Computed properties of CsBaSb (P63/mmc)

This crystal was built from KBaSb (P63/mmc) by replacing K by Cs.

The geometry is from HSE06 (our DFT code, 420 eV cutoff) under symmetry constraints. Single-point runs followed with LMBJ (VASP). Values from r2SCAN (our DFT code) and the machine-learned potential PET-OMAD-S+D3(BJ) follow a separate relaxation.

Computing times, on virtual CPUs of a shared AMD EPYC server
Method | k-points | One run
HSE06 (our DFT code) | 5×5×3 | 38 s on 2 CPUs
HSE06 (VASP) | 3×3×2 | not given
r2SCAN (our DFT code) | 5×5×3 | 21 s on 1 CPU
LMBJ (VASP) | 5×5×3 | not given
TPSS (VASP) | 5×5×3 | not given
HSEsol (our DFT code) | 3×3×2 | 45 s on 1 CPU
PET-OMAD-S+D3(BJ) | n/a | under 1 s on 1 CPU
One run is the wall time to compute the 6-atom cell from scratch, at fixed geometry with those k-points, plus any analysis of its bands, orbitals and charges, which differs between methods. Semilocal runs correct the energies, forces and stresses of HSE06 (VASP) and HSEsol (our DFT code) for a coarse k-mesh, and a single run's time leaves them out.

A machine-learned potential finds that this structure, once disturbed, distorts and gains at least 20 meV per atom. Spin-orbit coupling is left out of the properties listed below, though the crystal holds Sb. LMBJ is a local form of the modified Becke-Johnson model potential for band gaps.

{"space_group": "P63/mmc (No. 194)", "abc_angstrom": [6.213, 6.213, 7.628], "angles": [90, 90, 120], "sites": [["Cs", "2a", 0, 0, 0], ["Sb", "2d", 0.6667, 0.3333, 0.25], ["Ba", "2c", 0.3333, 0.6667, 0.25]]}

Property | HSE06 | r2SCAN | PET-OMAD-S+D3(BJ) | LMBJ
Band gap (eV) | 1.04 | 0.89 | n/a | 1.01
Formation energy (eV/atom) | −0.883 | −0.988 | −0.861 | n/a
Volume per atom (Å³) | 42.50 | 42.53 | 37.86 | n/a
Bulk modulus (GPa) | 22 | 23 | 24 | n/a
Harmonic-mean electron mass (m_e) | n/a | 0.295 | n/a | 0.342
Harmonic-mean hole mass (m_e) | n/a | 0.19 | n/a | 0.22
Shear modulus (GPa) | 15 | 15 | 21 | n/a
Debye temperature from elasticity (K) | 163 | 164 | 185 | n/a

In HSE06 the gap is indirect; the valence edge is mainly Sb p; the conduction edge is mainly Ba d. LDA in the program Quantum ESPRESSO disagrees on the band gap, giving 0.43 eV. PBEsol in our DFT code disagrees on the band gap, giving 0.44 eV.

At 0 K, PBEsol in our DFT code finds no imaginary vibration at the zone centre.